Relaxed structures: Pd3Se

Films of Pd3Se with (110) faces were cut to different thicknesses. Each has the bulk's composition, and bare surfaces. The in-plane lattice was held at the bulk's, and all atoms relaxed.

The (110) surface of Pd3Se (Cmcm), 4.5 Å film, relaxed in r2SCAN:
8
Lattice="6.2175 0 0 0 4.747 0 0 0 17.3253" pbc="T T F"
Pd 4.663 4.537 6.676
Se 4.663 2.153 7.161
Pd 1.554 0.952 8.11
Pd 0 3.297 8.663
Pd 3.109 3.297 8.663
Pd 4.663 0.894 9.216
Se 1.554 4.44 10.164
Pd 1.554 2.056 10.65

The (110) surface of Pd3Se (Cmcm), 4.5 Å film, relaxed in PBEsol:
8
Lattice="5.8694 0 0 0 4.7655 0 0 0 17.3253" pbc="T T F"
Pd 4.402 4.583 6.723
Se 4.402 2.178 7.073
Pd 1.467 0.897 8.134
Pd 0 3.309 8.663
Pd 2.935 3.309 8.663
Pd 4.402 0.956 9.191
Se 1.467 4.44 10.252
Pd 1.467 2.035 10.602

The (110) surface of Pd3Se (Cmcm), 9.1 Å film, relaxed in r2SCAN:
16
Lattice="6.2175 0 0 0 4.747 0 0 0 21.8642" pbc="T T F"
Se 4.663 3.918 6.788
Pd 4.663 1.527 7.003
Pd 1.554 1.058 8.075
Pd 3.18 3.246 8.648
Pd 6.146 3.246 8.648
Pd 4.663 0.762 9.51
Se 1.554 4.391 9.966
Pd 1.554 2.042 10.748
Pd 4.663 3.1 11.116
Se 4.663 0.752 11.898
Pd 1.554 4.381 12.354
Pd 0.071 1.897 13.216
Pd 3.038 1.897 13.216
Pd 4.663 4.084 13.79
Pd 1.554 3.616 14.861
Se 1.554 1.224 15.076

The (110) surface of Pd3Se (Cmcm), 9.1 Å film, relaxed in PBEsol:
16
Lattice="5.8694 0 0 0 4.7655 0 0 0 21.8642" pbc="T T F"
Se 4.402 3.971 6.778
Pd 4.402 1.563 6.948
Pd 1.467 1.001 8.096
Pd 2.967 3.253 8.624
Pd 5.837 3.253 8.624
Pd 4.402 0.787 9.444
Se 1.467 4.442 10.041
Pd 1.467 2.064 10.779
Pd 4.402 3.099 11.085
Se 4.402 0.721 11.823
Pd 1.467 4.376 12.42
Pd 0.033 1.91 13.24
Pd 2.902 1.91 13.24
Pd 4.402 4.162 13.768
Pd 1.467 3.6 14.917
Se 1.467 1.192 15.086

The (110) surface of Pd3Se (Cmcm), 13.6 Å film, relaxed in r2SCAN:
24
Lattice="6.2175 0 0 0 4.747 0 0 0 26.4032" pbc="T T F"
Pd 4.663 1.843 6.88
Se 4.663 4.234 7.003
Pd 1.554 1.021 8.188
Pd 3.14 3.24 8.697
Pd 6.186 3.24 8.697
Pd 4.663 0.799 9.353
Se 1.554 4.342 10.09
Pd 1.554 2.008 10.853
Pd 4.663 3.064 11.085
Se 4.663 0.673 11.768
Pd 1.554 4.35 12.55
Pd 0 1.846 13.202
Pd 3.109 1.846 13.202
Pd 4.663 4.09 13.853
Se 1.554 3.019 14.636
Pd 1.554 0.628 15.318
Pd 4.663 1.685 15.55
Se 4.663 4.098 16.313
Pd 1.554 2.893 17.051
Pd 0.032 0.453 17.706
Pd 3.077 0.453 17.706
Pd 4.663 2.672 18.215
Se 1.554 4.206 19.4
Pd 1.554 1.849 19.524

The (110) surface of Pd3Se (Cmcm), 13.6 Å film, relaxed in PBEsol:
24
Lattice="5.8694 0 0 0 4.7655 0 0 0 26.4032" pbc="T T F"
Se 4.402 3.975 6.768
Pd 4.402 1.567 6.903
Pd 1.467 0.956 8.145
Pd 2.967 3.226 8.608
Pd 5.837 3.226 8.608
Pd 4.402 0.765 9.38
Se 1.467 4.359 10.085
Pd 1.467 2.017 10.802
Pd 4.402 3.048 11.054
Se 4.402 0.631 11.75
Pd 1.467 4.337 12.548
Pd 0 1.853 13.202
Pd 2.935 1.853 13.202
Pd 4.402 4.135 13.856
Se 1.467 3.076 14.653
Pd 1.467 0.659 15.349
Pd 4.402 1.689 15.601
Se 4.402 4.113 16.318
Pd 1.467 2.942 17.023
Pd 0.032 0.481 17.796
Pd 2.902 0.481 17.796
Pd 4.402 2.751 18.258
Pd 1.467 2.14 19.5
Se 1.467 4.497 19.635
